Relaxed structures: CaCu6Sb4

One point defect at a time was put into CaCu6Sb4: Ca-on-Sb antisite (9-fold site); Sb vacancy (7-fold site); Sb interstitial. The perfect cell has 33 atoms. Its lattice was held, and the atoms relaxed.

A neutral Ca-on-Sb antisite (9-fold site) in CaCu6Sb4 (P3), 33-atom cell, relaxed in r2SCAN:
{"group": "R3", "cell": {"a": 13.14, "c": 12.178}, "sites": [["Ca", "3a", 0, 0, 0.0067], ["Ca", "9b", 0.0002, 0.3276, 0.6674], ["Cu", "9b", 0.1297, 0.7184, 0.0049], ["Cu", "9b", 0.1299, 0.7287, 0.6699], ["Cu", "9b", 0.1313, 0.7228, 0.3255], ["Cu", "9b", 0.162, 0.063, 0.4967], ["Cu", "9b", 0.1831, 0.0764, 0.8253], ["Cu", "9b", 0.1934, 0.0777, 0.1742], ["Sb", "3a", 0, 0, 0.318], ["Sb", "3a", 0, 0, 0.6721], ["Sb", "9b", 0.0726, 0.559, 0.1651], ["Sb", "9b", 0.0813, 0.5593, 0.8259], ["Sb", "9b", 0.0848, 0.5587, 0.5128]]}

A neutral Ca-on-Sb antisite (9-fold site) in CaCu6Sb4 (P3), 33-atom cell, relaxed in PBEsol:
{"group": "R3", "cell": {"a": 13.036, "c": 12.081}, "sites": [["Ca", "3a", 0, 0, 0.6729], ["Ca", "9b", 0.0001, 0.3288, 0.3337], ["Cu", "9b", 0.1281, 0.7173, 0.6697], ["Cu", "9b", 0.1317, 0.7299, 0.3368], ["Cu", "9b", 0.1326, 0.7211, 0.994], ["Cu", "9b", 0.1654, 0.0645, 0.1624], ["Cu", "9b", 0.184, 0.0738, 0.4943], ["Cu", "9b", 0.1923, 0.0751, 0.8406], ["Sb", "3a", 0, 0, 0.3388], ["Sb", "3a", 0, 0, 0.9854], ["Sb", "9b", 0.0736, 0.5592, 0.8316], ["Sb", "9b", 0.0797, 0.5605, 0.4934], ["Sb", "9b", 0.0838, 0.5615, 0.1777]]}

A neutral Sb vacancy (7-fold site) in CaCu6Sb4 (P3), 33-atom cell, relaxed in r2SCAN:
32
Lattice="3.7932 -6.57 4.0592 3.7932 6.57 4.0592 -7.5864 0 4.0592" pbc="T T T"
Cu -2.643 -0.741 2.104
Cu 1.065 -3.286 3.995
Cu -3.318 0.829 4.016
Sb -3.819 -2.206 4.123
Ca -0.092 0.014 4.093
Sb 0.14 4.336 4.116
Cu 2.219 2.505 4.157
Sb 2.118 -4.773 6.04
Cu -3.104 -4.055 5.975
Cu 2.145 -2.047 6.004
Cu 4.617 -0.814 6.045
Cu 4.579 -3.602 6.056
Sb -0.635 -2.452 6.122
Cu -2.76 -0.629 6.058
Sb 2.339 0.603 6.087
Sb -5.164 0.943 6.099
Sb -1.907 1.936 6.106
Sb 3.203 4.117 6.072
Cu -1.882 4.544 6.09
Cu -5.588 -1.657 6.185
Cu 0.664 2.686 6.214
Cu -1.553 -4.107 8.009
Cu 1.089 -3.236 8.024
Sb -3.633 -2.217 7.983
Ca -0.091 -0.102 8.113
Cu 4.293 0.667 8.149
Cu -3.342 0.879 8.13
Cu 2.349 2.427 8.123
Ca -3.774 6.427 8.104
Cu -2.63 3.377 8.295
Sb 2.425 0.51 10.128
Sb -1.766 1.564 10.177

A neutral Sb vacancy (7-fold site) in CaCu6Sb4 (P3), 33-atom cell, relaxed in PBEsol:
32
Lattice="3.7631 -6.5179 4.0268 3.7631 6.5179 4.0268 -7.5262 0 4.0268" pbc="T T T"
Cu -2.605 -0.701 2.086
Cu 1.038 -3.231 3.978
Cu -3.269 0.829 3.989
Ca -0.062 0.023 4.06
Cu 2.228 2.468 4.108
Sb 0.112 4.305 4.114
Cu -3.066 -3.996 5.933
Sb 2.126 -4.704 5.996
Cu 4.581 -3.547 6.02
Sb -0.663 -2.441 6.05
Cu 2.115 -2.019 5.972
Cu 4.678 -0.826 6.022
Cu -2.707 -0.631 5.99
Sb 2.376 0.573 6.05
Sb -5.12 0.894 6.036
Sb 3.119 4.069 6.04
Cu -1.959 4.537 6.047
Cu -5.57 -1.699 6.111
Sb -1.884 1.932 6.055
Cu 0.662 2.608 6.16
Sb -3.62 -2.178 7.925
Cu -1.527 -4.06 7.965
Cu 1.039 -3.189 7.967
Ca -3.777 6.349 8.017
Ca -0.092 -0.11 8.06
Cu 4.297 0.675 8.078
Cu -3.291 0.811 8.063
Cu 2.331 2.382 8.057
Sb -0.055 4.333 8.089
Cu -2.697 3.338 8.198
Sb 2.434 0.515 10.056
Sb -1.75 1.629 10.088

A neutral Sb interstitial in CaCu6Sb4 (P3), 33-atom cell, relaxed in r2SCAN:
34
Lattice="3.7932 -6.57 4.0592 3.7932 6.57 4.0592 -7.5864 0 4.0592" pbc="T T T"
Cu 1.449 -1.866 2.266
Cu 2.011 2.597 3.885
Sb 3.497 -2.429 3.97
Ca -0.08 0.028 4.046
Cu -3.305 1.025 3.976
Cu 0.755 -3.359 4.107
Sb -3.203 -1.449 4.524
Cu 4.96 -0.397 5.531
Cu 4.378 -3.986 5.929
Sb 1.916 -4.734 6.043
Sb 2.493 0.438 5.966
Sb -5.235 0.53 6.033
Cu 0.755 2.411 5.957
Cu -3.007 -4.007 6.104
Cu 1.877 -2.058 6.088
Sb -1.722 1.723 6.059
Cu 0.897 5.967 6.052
Sb -0.759 -2.485 6.169
Cu -1.365 4.404 6.188
Sb 2.651 4.136 6.454
Cu -2.473 -0.668 6.967
Sb 3.8 -2.165 8.027
Cu 4.247 0.609 7.986
Cu -3.591 1.175 7.989
Cu -0.383 2.903 8.041
Cu -1.591 -4.287 8.093
Ca 0.159 -0.027 8.07
Ca 7.361 0.03 8.142
Cu 2.202 2.111 8.113
Sb -3.123 3.687 8.051
Cu 1.018 -3.123 8.262
Sb -1.058 -2.352 9.771
Sb 2.303 0.451 10.225
Sb -1.704 1.964 10.177

A neutral Sb interstitial in CaCu6Sb4 (P3), 33-atom cell, relaxed in PBEsol:
34
Lattice="3.7631 -6.5179 4.0268 3.7631 6.5179 4.0268 -7.5262 0 4.0268" pbc="T T T"
Cu 1.509 -1.853 2.242
Cu -3.324 1.02 3.938
Cu 2.112 2.646 3.916
Sb 3.496 -2.472 3.987
Ca -0.095 -0.019 3.981
Ca 3.517 -6.437 4.103
Cu 0.72 -3.314 4.051
Sb -3.215 -1.463 4.501
Cu 4.835 -0.491 5.554
Sb 2.431 0.505 5.883
Sb -1.723 1.667 5.938
Cu 0.692 2.439 5.878
Sb 1.893 -4.632 6.021
Cu 4.387 -4.02 5.98
Cu 1.746 -1.952 5.982
Cu 0.948 5.939 6.026
Cu -3.056 -4.087 6.069
Sb -0.835 -2.509 6.11
Sb -5.104 0.528 6.062
Cu -1.209 4.316 6.069
Sb 2.649 4.088 6.308
Cu -2.488 -0.676 6.956
Sb 3.801 -2.078 7.838
Cu 4.17 0.637 7.949
Sb -2.985 3.77 7.937
Cu -1.647 -4.285 8.044
Ca 0.137 -0.036 7.995
Cu -3.408 1.246 8.003
Cu -0.41 2.829 7.986
Cu 2.136 2.137 8.055
Cu 1.039 -3.075 8.161
Sb -1.012 -2.354 9.677
Sb 2.306 0.399 10.135
Sb -1.772 1.893 10.114
